Relaxed structures: Sc3InB

Hydrostatic pressure was applied to Sc3InB. The atoms and the lattice relaxed at each pressure.

Sc3InB (Pm-3m), relaxed in r2SCAN (VASP):
{"group": "Pm-3m", "cell": {"a": 4.688}, "sites": [["B", "1b", 0.5, 0.5, 0.5], ["In", "1a", 0, 0, 0], ["Sc", "3c", 0, 0.5, 0.5]]}

Sc3InB (Pm-3m), relaxed in AM05 (Quantum ESPRESSO):
{"group": "Pm-3m", "cell": {"a": 4.638}, "sites": [["B", "1b", 0.5, 0.5, 0.5], ["In", "1a", 0, 0, 0], ["Sc", "3c", 0, 0.5, 0.5]]}

Sc3InB (Pm-3m), relaxed in LAK (VASP):
{"group": "Pm-3m", "cell": {"a": 4.733}, "sites": [["B", "1b", 0.5, 0.5, 0.5], ["In", "1a", 0, 0, 0], ["Sc", "3c", 0, 0.5, 0.5]]}

Sc3InB (Pm-3m), relaxed in LDA (SIESTA):
{"group": "Pm-3m", "cell": {"a": 4.59}, "sites": [["B", "1b", 0.5, 0.5, 0.5], ["In", "1a", 0, 0, 0], ["Sc", "3c", 0, 0.5, 0.5]]}

Sc3InB (Pm-3m), at 3 GPa, relaxed in r2SCAN (VASP):
{"group": "Pm-3m", "cell": {"a": 4.634}, "sites": [["B", "1b", 0.5, 0.5, 0.5], ["In", "1a", 0, 0, 0], ["Sc", "3c", 0, 0.5, 0.5]]}

Sc3InB (Pm-3m), at 3 GPa, relaxed in PBEsol (ABINIT):
{"group": "Pm-3m", "cell": {"a": 4.585}, "sites": [["B", "1b", 0.5, 0.5, 0.5], ["In", "1a", 0, 0, 0], ["Sc", "3c", 0, 0.5, 0.5]]}

Sc3InB (Pm-3m), at 3 GPa, relaxed in AM05 (Quantum ESPRESSO):
{"group": "Pm-3m", "cell": {"a": 4.586}, "sites": [["B", "1b", 0.5, 0.5, 0.5], ["In", "1a", 0, 0, 0], ["Sc", "3c", 0, 0.5, 0.5]]}

Sc3InB (Pm-3m), at 3 GPa, relaxed in LAK (VASP):
{"group": "Pm-3m", "cell": {"a": 4.679}, "sites": [["B", "1b", 0.5, 0.5, 0.5], ["In", "1a", 0, 0, 0], ["Sc", "3c", 0, 0.5, 0.5]]}

Sc3InB (Pm-3m), at 3 GPa, relaxed in LDA (SIESTA):
{"group": "Pm-3m", "cell": {"a": 4.541}, "sites": [["B", "1b", 0.5, 0.5, 0.5], ["In", "1a", 0, 0, 0], ["Sc", "3c", 0, 0.5, 0.5]]}

Sc3InB (Pm-3m), at 6 GPa, relaxed in r2SCAN (VASP):
{"group": "Pm-3m", "cell": {"a": 4.588}, "sites": [["B", "1b", 0.5, 0.5, 0.5], ["In", "1a", 0, 0, 0], ["Sc", "3c", 0, 0.5, 0.5]]}

Sc3InB (Pm-3m), at 6 GPa, relaxed in PBEsol (ABINIT):
{"group": "Pm-3m", "cell": {"a": 4.539}, "sites": [["B", "1b", 0.5, 0.5, 0.5], ["In", "1a", 0, 0, 0], ["Sc", "3c", 0, 0.5, 0.5]]}

Sc3InB (Pm-3m), at 6 GPa, relaxed in AM05 (Quantum ESPRESSO):
{"group": "Pm-3m", "cell": {"a": 4.539}, "sites": [["B", "1b", 0.5, 0.5, 0.5], ["In", "1a", 0, 0, 0], ["Sc", "3c", 0, 0.5, 0.5]]}

Sc3InB (Pm-3m), at 6 GPa, relaxed in LAK (VASP):
{"group": "Pm-3m", "cell": {"a": 4.63}, "sites": [["B", "1b", 0.5, 0.5, 0.5], ["In", "1a", 0, 0, 0], ["Sc", "3c", 0, 0.5, 0.5]]}

Sc3InB (Pm-3m), at 6 GPa, relaxed in LDA (SIESTA):
{"group": "Pm-3m", "cell": {"a": 4.497}, "sites": [["B", "1b", 0.5, 0.5, 0.5], ["In", "1a", 0, 0, 0], ["Sc", "3c", 0, 0.5, 0.5]]}

Sc3InB (Pm-3m), at 12 GPa, relaxed in r2SCAN (VASP):
{"group": "Pm-3m", "cell": {"a": 4.508}, "sites": [["B", "1b", 0.5, 0.5, 0.5], ["In", "1a", 0, 0, 0], ["Sc", "3c", 0, 0.5, 0.5]]}

Sc3InB (Pm-3m), at 12 GPa, relaxed in PBEsol (ABINIT):
{"group": "Pm-3m", "cell": {"a": 4.458}, "sites": [["B", "1b", 0.5, 0.5, 0.5], ["In", "1a", 0, 0, 0], ["Sc", "3c", 0, 0.5, 0.5]]}

Sc3InB (Pm-3m), at 12 GPa, relaxed in AM05 (Quantum ESPRESSO):
{"group": "Pm-3m", "cell": {"a": 4.459}, "sites": [["B", "1b", 0.5, 0.5, 0.5], ["In", "1a", 0, 0, 0], ["Sc", "3c", 0, 0.5, 0.5]]}

Sc3InB (Pm-3m), at 12 GPa, relaxed in LAK (VASP):
{"group": "Pm-3m", "cell": {"a": 4.549}, "sites": [["B", "1b", 0.5, 0.5, 0.5], ["In", "1a", 0, 0, 0], ["Sc", "3c", 0, 0.5, 0.5]]}

Sc3InB (Pm-3m), at 12 GPa, relaxed in LDA (SIESTA):
{"group": "Pm-3m", "cell": {"a": 4.42}, "sites": [["B", "1b", 0.5, 0.5, 0.5], ["In", "1a", 0, 0, 0], ["Sc", "3c", 0, 0.5, 0.5]]}
